Crystal record: Ti2TaNbCo12 (P4/mmm)

The starting structure is that of TaCo3 (Pm-3m), with 1/2 of the Ta replaced by Ti and 1/4 of the Ta replaced by Nb in one ordered arrangement.

Method
We optimised the atoms and lattice with plane-wave r2SCAN in VASP, keeping the symmetry. We then ran the hybrid HSE06 (VASP) on the result. For comparison we relaxed it with PBEsol (VASP).

Computing times, on virtual CPUs of a shared AMD EPYC server
Method | k-points | One run
r2SCAN (VASP) | 5×5×10 | not given
r2SCAN (GPAW) | 5×5×10 | 33 min on 8 CPUs
PBEsol (VASP) | 5×5×10 | not given
MS1 (VASP) | 5×5×10 | not given
r2SCAN+rVV10 (VASP) | 5×5×10 | not given
HSE06 (VASP) | 6×6×10 | not given
HSE12 (VASP) | 6×6×10 | not given
One run is the wall time to compute the 16-atom cell from scratch, at fixed geometry with those k-points, plus any analysis of its bands, orbitals and charges, which differs between methods. HSE06 (VASP) takes its exact exchange from every second k-point along each axis. HSE12 (VASP) takes its exact exchange from every second k-point along each axis.

The properties listed below are for a state with no moment on Co. HSE06 tends to make a metal's bands too wide and its moments too large, so a GGA is often nearer to measurement. The density of states is a broadened average over interpolated bands, and can be 20% or more from the value at the Fermi level itself. The k-mesh alone can make changes of about 3% in the density of states, so its trend here is hardly resolved.

Structure
The crystal is tetragonal (P4/mmm). Its primitive cell in POSCAR format:
Ti2TaNbCo12
1.0
7.1447 0 0
0 0 -7.1447
0 3.5713 0
Ti Co Nb Ta
2 12 1 1
Direct
0 0.5 0
0.5 0 0
0.2501 0.7499 0
0.247 0.5 0.5
0 0.7469 0.5
0.2501 0.2501 0
0.2531 0 0.5
0 0.2531 0.5
0.7499 0.7499 0
0.753 0.5 0.5
0.5 0.753 0.5
0.7499 0.2501 0
0.7469 0 0.5
0.5 0.247 0.5
0.5 0.5 0
0 0 0

Properties
Formation energy (eV/atom): r2SCAN gives −0.070, PBEsol gives −0.271
Volume per atom (Å³): r2SCAN gives 11.39, PBEsol gives 11.23
Density of states within 0.4 eV of E_F (states/eV per atom): r2SCAN gives 1.01, HSE06 gives 0.28, PBEsol gives 1.25

It has no band gap in r2SCAN, and the states at the Fermi level are mainly Co d. It has none in HSE06 or HSE12 either.

Stability
At 0 K, the machine-learned potential SevenNet-0 finds no imaginary vibration in a supercell of 32 atoms.